Relaxed structures: KRuO4

In KRuO4, every Ru atom was replaced by Co or Mo. Each began in the structure of KRuO4, and the atoms and the lattice relaxed within its symmetry.

KRuO4 (I41/a), spin-polarized, relaxed in PBE (Quantum ESPRESSO):
{"group": "I4_1/a", "origin": 2, "cell": {"a": 5.742, "c": 13.057}, "sites": [["K", "4a", 0, 0.25, 0.125], ["O", "16f", 0.1121, 0.4744, 0.6998], ["Ru", "4b", 0, 0.25, 0.625]]}

KCoO4 (I41/a), held on the lattice of KRuO4, spin-polarized, relaxed in PBE (Quantum ESPRESSO):
{"group": "I4_1/a", "origin": 2, "cell": {"a": 5.744, "c": 13.061}, "sites": [["Co", "4b", 0, 0.25, 0.625], ["K", "4a", 0, 0.25, 0.125], ["O", "16f", 0.0794, 0.4711, 0.6961]]}
